RuRhCoAl3 (P4mm)

The starting structure is that of RuAl (Pm-3m), with 1/3 of the Ru replaced by Rh and 1/3 of the Ru replaced by Co in one ordered arrangement.

VASP relaxed the cell in PBEsol, with PBE PAW potentials (Al, Co, Ru_pv, Rh_pv), a 450 eV cutoff, Gaussian smearing of 0.1 eV. A copy was also relaxed with the machine-learned potential MACE-MPA-0.

Computing times, on virtual CPUs of a shared server
Method | k-points | One run
PBEsol (VASP) | 12×12×4 | 2.2 min on 1 CPU
LAK (VASP) | 12×12×4 | 4 min on 2 CPUs
MACE-MPA-0 | n/a | under 1 s on 1 CPU
One run is the wall time to compute the 6-atom cell from scratch, at fixed geometry with those k-points, plus any analysis of its bands, orbitals and charges, which differs between methods.

The properties listed below are for a state with no moment on Co. The plasma energy is the unscreened one, from the bands' slopes on the Fermi surface, which was sampled on a fine grid of its own, and not on the k-mesh. It is not the plasmon's energy, which is shifted by transitions between bands. Among metals that have been measured, Drude fits to optical data mostly come within 10% of such values for simple and noble metals. They are up to about 40% lower for transition metals and their compounds, and lower still for strongly correlated ones. The mean over directions is a root mean square. The product ρλ of resistivity and mean free path follows from the Fermi surface alone, which was sampled on a fine grid of its own, and not on the k-mesh. It assumes one mean free path λ for all electrons, and gives neither ρ nor λ by itself. The smaller it is, the less resistivity a thin film's or wire's surfaces add. As a guide to real films it is rough: among metals that have been measured, fits to resistivity against thickness match it for some, and are larger for most, at times tenfold. The mean over directions is a harmonic one, and can be far from the value in any one direction: here the values in the basal plane and along c differ by a factor of up to 1.7.

The crystal is tetragonal (P4mm). Its primitive cell in extended XYZ format, in Å:
6
Lattice="2.9322 0 0 0 2.9322 0 0 0 8.7658" pbc="T T T"
Al 0 0 8.729
Al 0 0 3.014
Al 0 0 5.788
Co 1.466 1.466 4.376
Ru 1.466 1.466 7.257
Rh 1.466 1.466 1.517

Property | Method and value
Formation energy (eV/atom) | PBEsol gives −0.792, MACE-MPA-0 gives −0.793
Volume per atom (Å³) | PBEsol gives 12.56, MACE-MPA-0 gives 12.95
Drude plasma energy (mean over directions), in eV | PBEsol gives 4.34
Resistivity times mean free path, ρλ (mean over directions), in 10⁻¹⁶ Ω m² | PBEsol gives 15.2

It has no band gap in PBEsol, and the states at the Fermi level are mainly Co d and Ru d.

At 0 K, MACE-MPA-0 finds no imaginary vibration in a supercell of 24 atoms.